Relaxed structures: Cd3HgS4

One point defect at a time was put into Cd3HgS4: S vacancy (site 1 of 8); Cd vacancy (site 4 of 6); Cd vacancy (site 6 of 6). The perfect cell has 32 atoms. Its lattice was held, and the atoms relaxed.

A neutral S vacancy (site 1 of 8) in Cd3HgS4 (P1), 32-atom cell, relaxed in r2SCAN:
31
Lattice="7.6854 -2.0867 0.0049 -0.0001 -8.3472 -0.0004 -0.902 2.0861 -12.7502" pbc="T T T"
S 3.337 -4.098 -11.845
S 3.372 0.091 -11.762
S -0.794 0.021 -11.536
S 6.887 -6.218 -11.241
Cd 5.622 -4.059 -10.642
Cd 5.658 -0.041 -10.574
Hg 1.277 0.016 -10.149
Hg 1.499 -4.123 -10.035
S 1.671 -6.249 -8.624
S 1.678 -2.017 -8.602
S 5.24 -8.286 -8.063
S 5.236 -4.126 -8.113
Cd 3.919 -6.197 -7.412
Cd 3.949 -2.037 -7.421
Cd -0.183 -6.199 -6.881
Cd -0.204 -2.036 -6.884
S -0.046 -4.119 -5.411
S -0.036 0.057 -5.446
S 3.486 -6.129 -4.867
S 3.53 -1.998 -4.904
Cd 2.207 -8.248 -4.24
Cd 2.192 -4.037 -4.195
Cd 5.75 -6.16 -3.674
Cd 5.782 -2.081 -3.695
S 5.978 -8.302 -2.265
S 6.119 -4.125 -2.266
S 1.905 -8.49 -1.751
Hg 1.348 -3.125 -1.598
Hg 0.355 -6.826 -0.908
Cd 4.105 -8.286 -0.53
Cd 4.543 -4.051 -0.39

A neutral S vacancy (site 1 of 8) in Cd3HgS4 (P1), 32-atom cell, relaxed in PBEsol:
31
Lattice="7.618 -2.0665 0.0084 -0.0009 -8.2694 -0.0008 -0.8999 2.066 -12.6305" pbc="T T T"
S 3.303 -4.056 -11.744
S 3.342 0.088 -11.659
S -0.744 -0.01 -11.468
S -0.789 -4.108 -11.138
Cd 5.573 -4.026 -10.559
Cd 5.619 -0.072 -10.505
Hg 1.293 0.01 -10.038
Hg 1.491 -4.095 -9.946
S 1.655 -6.197 -8.539
S 1.669 -2.011 -8.519
S 5.195 -8.219 -8.005
S 5.197 -4.094 -8.047
Cd 3.887 -6.143 -7.335
Cd 3.918 -2.029 -7.34
Cd -0.19 -6.145 -6.812
Cd -0.2 -2.028 -6.819
S -0.041 -4.085 -5.35
S -0.024 0.048 -5.393
S 3.438 -6.047 -4.811
S 3.503 -1.991 -4.845
Cd 2.207 -8.17 -4.202
Cd 2.144 -3.98 -4.053
Cd 5.687 -6.09 -3.652
Cd 5.74 -2.079 -3.658
S 5.91 -8.225 -2.26
S 6.087 -4.097 -2.214
S 1.871 -8.412 -1.73
Hg 1.284 -2.978 -1.523
Hg 0.329 -6.73 -0.917
Cd 4.063 -8.207 -0.532
Cd 4.406 -4.008 -0.436

A neutral Cd vacancy (site 4 of 6) in Cd3HgS4 (P1), 32-atom cell, relaxed in r2SCAN:
31
Lattice="7.6854 -2.0867 0.0049 -0.0001 -8.3472 -0.0004 -0.902 2.0861 -12.7502" pbc="T T T"
S 3.401 -4.178 -11.811
S 3.377 0.007 -11.812
S -0.722 -4.191 -11.277
S -0.754 0.011 -11.299
Cd 5.667 -4.185 -10.587
Cd 5.61 -8.343 -10.537
Hg 1.555 -4.305 -9.986
Hg 1.494 0.104 -10.017
S 1.697 -2.09 -8.648
S 1.623 -6.284 -8.475
S 5.319 -8.328 -8.063
S 5.249 -4.174 -8.085
Cd 3.993 -2.022 -7.466
Cd 3.966 -6.308 -7.446
Cd -0.16 -2.092 -6.858
S 0.018 -4.215 -5.519
S 0.012 0.032 -5.517
S 3.595 -6.254 -4.9
S 3.57 -2.083 -4.928
Cd 2.217 -4.174 -4.329
Cd 2.22 0.013 -4.334
Cd 5.901 -6.261 -3.784
Cd 5.876 -2.079 -3.8
S 5.98 -8.349 -2.283
S 5.958 -4.166 -2.282
S 1.89 -8.349 -1.767
S 1.878 -4.173 -1.76
Hg 0.55 -6.269 -1.058
Hg 0.537 -2.081 -1.093
Cd 4.128 -8.345 -0.535
Cd 4.106 -4.171 -0.516

A neutral Cd vacancy (site 4 of 6) in Cd3HgS4 (P1), 32-atom cell, relaxed in PBEsol:
31
Lattice="7.618 -2.0665 0.0084 -0.0009 -8.2694 -0.0008 -0.8999 2.066 -12.6305" pbc="T T T"
S 3.363 -4.139 -11.695
S 3.339 0.006 -11.695
S -0.722 -4.154 -11.168
S -0.752 0.011 -11.188
Cd 5.608 -4.146 -10.48
Cd 5.546 -8.265 -10.426
Hg 1.532 -4.259 -9.893
Hg 1.476 0.101 -9.918
S 1.675 -2.069 -8.559
S 1.585 -6.221 -8.384
S 5.296 -8.25 -7.966
S 5.199 -4.136 -7.997
Cd 3.915 -6.256 -7.389
Cd 3.953 -1.996 -7.398
Cd -0.163 -2.073 -6.777
S 0.014 -4.204 -5.488
S 0.01 0.057 -5.484
S 3.56 -6.198 -4.858
S 3.536 -2.064 -4.88
Cd 2.189 -4.136 -4.293
Cd 2.192 0.01 -4.293
Cd 5.849 -6.202 -3.756
Cd 5.827 -2.06 -3.768
S 5.931 -8.27 -2.262
S 5.916 -4.127 -2.264
S 1.872 -8.271 -1.749
S 1.864 -4.136 -1.745
Hg 0.537 -2.064 -1.075
Hg 0.546 -6.209 -1.048
Cd 4.094 -8.267 -0.53
Cd 4.078 -4.132 -0.515

A neutral Cd vacancy (site 6 of 6) in Cd3HgS4 (P1), 32-atom cell, relaxed in r2SCAN:
31
Lattice="7.6854 -2.0867 0.0049 -0.0001 -8.3472 -0.0004 -0.902 2.0861 -12.7502" pbc="T T T"
S 3.428 -4.176 -11.822
S 3.415 0.009 -11.822
S -0.721 -4.174 -11.334
S -0.732 -0.002 -11.33
Cd 5.674 -8.342 -10.615
Cd 5.682 -4.182 -10.596
Hg 1.531 -4.177 -10.099
Hg 1.51 0.001 -10.091
S 1.696 -6.259 -8.596
S 1.706 -2.09 -8.598
S 5.263 -8.339 -8.1
S 5.278 -4.188 -8.085
Cd 3.987 -2.093 -7.405
Cd 3.951 -6.261 -7.339
Cd -0.188 -6.207 -6.833
Cd -0.164 -2.165 -6.821
S -0.044 -4.191 -5.356
S 0.001 -0.007 -5.447
S 3.627 -6.24 -4.86
S 3.544 -2.087 -4.896
Cd 2.292 -8.281 -4.28
Cd 2.235 -4.224 -4.286
Cd 5.818 -2.095 -3.685
S 5.947 -8.304 -2.338
S 5.953 -4.237 -2.347
S 1.874 -8.341 -1.73
S 1.916 -4.165 -1.711
Hg 0.462 -6.227 -1.21
Hg 0.457 -2.096 -1.209
Cd 4.166 -8.341 -0.562
Cd 4.203 -4.171 -0.544

A neutral Cd vacancy (site 6 of 6) in Cd3HgS4 (P1), 32-atom cell, relaxed in PBEsol:
31
Lattice="7.618 -2.0665 0.0084 -0.0009 -8.2694 -0.0008 -0.8999 2.066 -12.6305" pbc="T T T"
S 3.388 -4.136 -11.717
S 3.379 0.007 -11.719
S -0.718 -4.135 -11.226
S -0.726 -0.003 -11.221
Cd 5.612 -8.264 -10.515
Cd 5.618 -4.141 -10.497
Hg 1.517 -4.138 -10
Hg 1.503 0.001 -9.992
S 1.675 -6.201 -8.511
S 1.687 -2.072 -8.512
S 5.209 -8.258 -8.021
S 5.226 -4.151 -8.006
Cd 3.905 -6.202 -7.255
Cd 3.948 -2.074 -7.327
Cd -0.195 -6.142 -6.768
Cd -0.168 -2.147 -6.754
S -0.005 -0.004 -5.396
S -0.072 -4.15 -5.289
S 3.622 -6.182 -4.791
S 3.509 -2.071 -4.841
Cd 2.204 -4.194 -4.26
Cd 2.267 -8.197 -4.248
Cd 5.764 -2.074 -3.634
S 5.903 -8.204 -2.331
S 5.907 -4.218 -2.339
S 1.858 -8.266 -1.717
S 1.893 -4.127 -1.704
Hg 0.463 -6.178 -1.186
Hg 0.454 -2.074 -1.184
Cd 4.137 -8.263 -0.572
Cd 4.166 -4.131 -0.557
